Relaxed structures from a DFT study of H on O's site in ZrO2 (P21/c); threefold O site

They can include metastable forms, forms that only their symmetry keeps from distorting, and reference structures, such as a clean host or a free molecule. Many lattices were held, and may come from another functional.

A supercell with the defect (1 H, 47 O and 24 Zr atoms, charge +1), relaxed in r2SCAN:
72
Lattice="6.0116 -5.229 -5.2649 6.0116 5.229 -5.2649 9.4467 0 5.2437" pbc="T T T"
Zr 12.908 0.184 -9.049
O 11.477 1.355 -7.969
O 11.859 -1.322 -7.782
O 8.551 0.89 -7.079
H 13.724 0.87 -7.119
Zr 15.497 -0.255 -6.791
Zr 10.259 -0.231 -6.779
Zr 7.333 -2.829 -6.36
Zr 7.347 2.398 -6.377
O 9.074 -1.751 -6.078
O 14.203 -1.659 -6.077
O 9.07 3.511 -6.057
O 10.906 1.278 -5.377
O 16.085 1.255 -5.403
O 11.4 -1.271 -5.155
O 16.577 -1.278 -5.168
O 6.254 3.961 -5.16
O 6.253 -1.271 -5.143
O 13.29 1.662 -4.556
O 8.076 -3.485 -4.401
O 8.084 1.768 -4.436
Zr 9.819 -2.397 -4.155
Zr 14.989 -2.389 -4.17
Zr 9.809 2.831 -4.157
Zr 14.988 2.812 -4.19
Zr 6.913 0.227 -3.739
Zr 12.067 0.206 -3.75
Zr 17.238 0.219 -3.749
O 18.972 -0.869 -3.457
O 8.655 -0.847 -3.471
O 13.791 -0.9 -3.439
O 8.638 4.392 -3.402
O 10.479 -3.892 -2.75
O 10.498 1.341 -2.756
O 15.658 1.341 -2.775
O 5.337 1.363 -2.745
O 5.808 -1.317 -2.519
O 10.977 -1.35 -2.527
O 16.14 -1.345 -2.533
O 10.978 3.877 -2.528
O 12.823 -4.348 -1.853
O 12.847 0.893 -1.86
O 2.5 0.879 -1.808
O 7.671 0.88 -1.814
Zr 4.229 -0.197 -1.535
Zr 9.398 -0.218 -1.545
Zr 14.562 -0.221 -1.547
Zr 6.434 -2.767 -1.082
Zr 11.647 -2.826 -1.118
Zr 6.487 2.404 -1.11
Zr 11.655 2.373 -1.115
O 8.229 -1.806 -0.891
O 13.367 -1.725 -0.812
O 13.367 3.496 -0.829
O 15.203 -3.968 -0.135
O 4.912 1.268 -0.114
O 10.064 1.268 -0.132
O 15.225 1.273 -0.141
O 5.408 -1.286 0.1
O 10.528 -1.278 0.099
O 12.41 -3.496 0.799
O 7.254 1.739 0.79
O 12.401 1.725 0.795
Zr 14.129 -2.386 1.088
Zr 14.12 2.829 1.082
Zr 6.068 0.237 1.508
Zr 11.195 0.214 1.512
O 7.773 -0.906 1.776
O 12.925 -0.883 1.806
O 9.625 1.347 2.499
O 10.109 -1.348 2.725
Zr 8.535 -0.224 3.703

A supercell with the defect (1 H, 95 O and 48 Zr atoms, charge +1), relaxed in r2SCAN:
144
Lattice="-4.2939 10.4579 -5.2507 -4.2939 -10.4579 -5.2507 -6.8705 0 10.5227" pbc="T T T"
Zr -7.699 0.181 -9.023
O -9.129 1.352 -7.944
O -8.757 -1.33 -7.756
O -6.924 -4.339 -7.06
H -6.889 0.86 -7.088
Zr -10.355 -0.228 -6.759
Zr -8.115 -2.831 -6.346
Zr -8.163 2.459 -6.319
O -6.365 3.41 -6.133
O -6.412 -1.659 -6.048
O -4.544 -9.196 -5.362
O -4.538 -3.957 -5.365
O -9.695 1.267 -5.355
O -4.541 1.25 -5.376
O -4.534 6.493 -5.367
O -9.213 -1.272 -5.125
O -7.327 1.673 -4.515
O -7.353 -3.484 -4.441
O -7.367 6.981 -4.418
Zr -5.622 2.816 -4.158
Zr -5.622 -7.618 -4.147
Zr -10.787 -2.398 -4.134
Zr -5.63 -2.389 -4.14
Zr -5.635 8.054 -4.148
Zr -8.547 -5.006 -3.727
Zr -3.393 -5.007 -3.724
Zr -8.548 0.208 -3.715
Zr -3.385 0.219 -3.722
Zr -8.544 5.449 -3.712
Zr -3.394 5.447 -3.726
O -6.815 4.333 -3.464
O -6.811 -6.094 -3.445
O -11.967 -0.871 -3.425
O -6.821 -0.889 -3.414
O -10.12 -3.882 -2.729
O -4.968 -3.871 -2.732
O -10.118 1.344 -2.727
O -4.965 1.35 -2.742
O -4.966 6.58 -2.737
O -4.498 -6.556 -2.509
O -9.64 -1.343 -2.493
O -4.481 -1.34 -2.51
O -9.634 3.881 -2.509
O -4.48 3.887 -2.511
O -2.654 -4.386 -1.785
O -7.795 -4.347 -1.805
O -12.956 0.864 -1.774
O -7.777 0.893 -1.819
O -2.643 0.866 -1.803
O -7.787 6.094 -1.808
Zr -6.076 -5.432 -1.524
Zr -11.215 -0.215 -1.504
Zr -6.057 -0.219 -1.514
Zr -6.054 5.005 -1.522
Zr -8.977 -2.826 -1.084
Zr -3.824 -2.833 -1.096
Zr -8.972 2.4 -1.092
Zr -3.817 2.4 -1.097
Zr -8.976 7.621 -1.092
O -7.234 -6.971 -0.807
O -2.08 -1.76 -0.827
O -12.404 -1.732 -0.782
O -7.245 -1.735 -0.797
O -7.237 3.489 -0.81
O -2.081 3.487 -0.811
O -7.237 8.71 -0.815
O -10.556 -3.951 -0.096
O -5.395 -3.974 -0.099
O -10.545 1.271 -0.097
O -5.381 1.269 -0.104
O -10.548 6.495 -0.098
O -5.392 6.497 -0.111
O -10.065 -6.495 0.127
O -4.892 -6.522 0.108
O -10.073 -1.266 0.138
O -4.908 -1.274 0.122
O -10.065 3.958 0.125
O -4.909 3.96 0.118
O -8.227 -8.714 0.837
O -13.381 -3.473 0.844
O -8.223 -3.486 0.836
O -8.213 1.741 0.826
O -3.049 1.744 0.83
O -8.222 6.97 0.827
O -13.393 1.744 0.891
Zr -6.504 -7.633 1.119
Zr -11.647 -2.399 1.119
Zr -6.487 -2.395 1.117
Zr -11.644 2.829 1.123
Zr -6.481 2.836 1.112
Zr -9.404 -5.012 1.537
Zr -9.391 0.226 1.532
Zr -4.244 0.22 1.53
Zr -9.401 5.442 1.535
O -7.668 -6.1 1.821
O -7.667 -0.869 1.823
O -2.49 -0.852 1.806
O -12.813 4.377 1.81
O -7.666 4.357 1.82
O -12.831 -0.842 1.88
O -10.973 -3.883 2.529
O -5.826 -3.886 2.529
O -10.99 1.333 2.534
O -5.817 1.345 2.524
O -10.98 6.564 2.531
O -5.335 -1.344 2.75
O -5.337 3.886 2.749
O -10.497 -6.579 2.76
O -10.492 -1.355 2.765
O -10.494 3.875 2.752
O -10.497 9.104 2.755
O -3.479 0.881 3.449
O -8.653 -4.381 3.471
O -8.658 0.863 3.463
O -8.648 6.099 3.46
Zr -6.914 -5.456 3.745
Zr -12.069 -5.443 3.747
Zr -6.913 -0.22 3.743
Zr -12.071 5.008 3.737
Zr -6.913 5.011 3.74
Zr -11.987 -0.26 3.759
Zr -9.838 -8.059 4.172
Zr -9.812 -2.855 4.175
Zr -9.827 2.399 4.165
Zr -4.681 2.397 4.159
Zr -9.831 7.615 4.162
O -8.089 -1.755 4.445
O -8.098 3.484 4.446
O -8.096 -6.994 4.45
O -6.255 1.27 5.152
O -10.922 -6.498 5.39
O -10.912 -1.279 5.38
O -5.768 -1.269 5.378
O -10.943 3.954 5.382
O -10.925 9.188 5.378
O -9.084 -3.477 6.102
O -9.093 1.757 6.094
Zr -7.339 -2.4 6.37
Zr -7.347 2.834 6.371
Zr -5.115 0.215 6.794
O -8.522 -0.862 7.068
O -8.528 4.366 7.075
O -6.688 1.344 7.782
Zr -7.782 -0.221 8.988

A supercell with the defect (1 H, 47 O and 24 Zr atoms, charge +1), relaxed in HSE06:
72
Lattice="5.9601 -5.2327 -5.182 5.9601 5.2327 -5.182 9.4124 0 5.2144" pbc="T T T"
Zr 12.805 0.18 -8.899
O 11.385 1.356 -7.828
O 11.767 -1.328 -7.657
H 13.603 0.84 -6.964
O 8.455 0.854 -6.938
Zr 15.389 -0.255 -6.66
Zr 10.177 -0.23 -6.665
Zr 7.271 -2.831 -6.258
Zr 7.283 2.4 -6.275
O 9.023 -1.787 -6.001
O 14.121 -1.69 -5.979
O 9.019 3.477 -5.982
O 15.976 1.247 -5.274
O 10.83 1.273 -5.269
O 6.198 -1.27 -5.069
O 11.317 -1.27 -5.063
O 16.466 -1.278 -5.058
O 6.2 3.966 -5.087
O 13.181 1.692 -4.431
O 7.996 -3.461 -4.295
O 8.002 1.798 -4.33
Zr 9.747 -2.405 -4.074
Zr 14.889 -2.396 -4.07
Zr 9.737 2.827 -4.076
Zr 14.89 2.808 -4.091
Zr 6.861 0.221 -3.669
Zr 11.986 0.2 -3.661
Zr 17.129 0.213 -3.642
O 13.723 -0.871 -3.375
O 8.613 -0.82 -3.426
O 18.878 -0.836 -3.377
O 8.595 4.42 -3.355
O 10.413 -3.894 -2.674
O 10.429 1.344 -2.68
O 15.56 1.344 -2.678
O 5.297 1.366 -2.685
O 10.905 -1.358 -2.468
O 16.041 -1.353 -2.456
O 5.764 -1.325 -2.478
O 10.906 3.872 -2.469
O 12.722 -4.388 -1.758
O 12.744 0.856 -1.763
O 2.456 0.842 -1.75
O 7.601 0.847 -1.74
Zr 4.197 -0.196 -1.504
Zr 9.338 -0.218 -1.497
Zr 14.473 -0.22 -1.479
Zr 11.578 -2.828 -1.063
Zr 6.447 2.406 -1.073
Zr 11.586 2.376 -1.058
Zr 6.395 -2.765 -1.046
O 8.198 -1.839 -0.878
O 13.311 -1.765 -0.783
O 13.311 3.462 -0.799
O 15.117 -3.977 -0.072
O 4.884 1.263 -0.088
O 10.007 1.263 -0.087
O 15.139 1.267 -0.077
O 5.375 -1.284 0.112
O 10.468 -1.277 0.125
O 7.195 1.77 0.833
O 12.319 -3.466 0.861
O 12.311 1.759 0.858
Zr 14.052 -2.394 1.123
Zr 14.044 2.826 1.117
Zr 6.04 0.232 1.512
Zr 11.138 0.209 1.534
O 7.755 -0.878 1.757
O 12.88 -0.85 1.802
O 9.579 1.35 2.512
O 10.061 -1.356 2.718
Zr 8.499 -0.224 3.688

A supercell with the defect (1 H, 47 O and 24 Zr atoms, charge +1), relaxed in PBEsol:
72
Lattice="5.9911 -5.2155 -5.237 5.9911 5.2155 -5.237 9.3928 0 5.191" pbc="T T T"
Zr 12.854 0.188 -9.002
O 11.425 1.35 -7.922
O 11.82 -1.324 -7.754
H 13.658 0.85 -7.082
O 8.51 0.866 -7.024
Zr 15.439 -0.261 -6.771
Zr 10.224 -0.238 -6.748
Zr 7.3 -2.831 -6.324
Zr 7.315 2.383 -6.341
O 9.046 -1.767 -6.065
O 14.148 -1.667 -6.071
O 9.043 3.479 -6.047
O 16.006 1.246 -5.381
O 10.856 1.27 -5.348
O 16.515 -1.277 -5.165
O 6.237 -1.268 -5.124
O 11.358 -1.269 -5.144
O 6.238 3.95 -5.143
O 13.227 1.672 -4.528
O 8.035 -3.462 -4.367
O 8.042 1.779 -4.4
Zr 14.929 -2.378 -4.167
Zr 14.929 2.809 -4.185
Zr 9.781 -2.388 -4.143
Zr 9.771 2.828 -4.145
Zr 6.878 0.229 -3.721
Zr 12.007 0.209 -3.74
Zr 17.154 0.221 -3.747
O 13.737 -0.883 -3.453
O 8.625 -0.83 -3.476
O 18.894 -0.85 -3.479
O 8.608 4.393 -3.406
O 15.578 1.337 -2.771
O 10.426 -3.883 -2.739
O 10.443 1.337 -2.746
O 5.307 1.359 -2.725
O 10.934 -1.351 -2.535
O 5.791 -1.318 -2.518
O 16.072 -1.346 -2.549
O 10.936 3.861 -2.537
O 12.755 -4.357 -1.843
O 2.481 0.855 -1.782
O 7.628 0.858 -1.795
O 12.777 0.868 -1.849
Zr 9.359 -0.225 -1.551
Zr 14.498 -0.229 -1.56
Zr 4.215 -0.205 -1.532
Zr 6.4 -2.767 -1.082
Zr 11.586 -2.828 -1.127
Zr 6.451 2.389 -1.11
Zr 11.595 2.359 -1.123
O 8.2 -1.824 -0.916
O 13.312 3.466 -0.861
O 13.311 -1.743 -0.844
O 15.119 -3.962 -0.15
O 15.143 1.265 -0.155
O 4.88 1.262 -0.113
O 10.007 1.261 -0.139
O 5.385 -1.28 0.084
O 10.484 -1.274 0.073
O 12.337 -3.47 0.791
O 7.211 1.748 0.789
O 12.331 1.736 0.788
Zr 14.063 -2.378 1.057
Zr 14.056 2.826 1.051
Zr 6.031 0.24 1.489
Zr 11.133 0.218 1.485
O 7.739 -0.891 1.735
O 12.869 -0.864 1.755
O 9.566 1.344 2.475
O 10.063 -1.349 2.68
Zr 8.493 -0.232 3.661
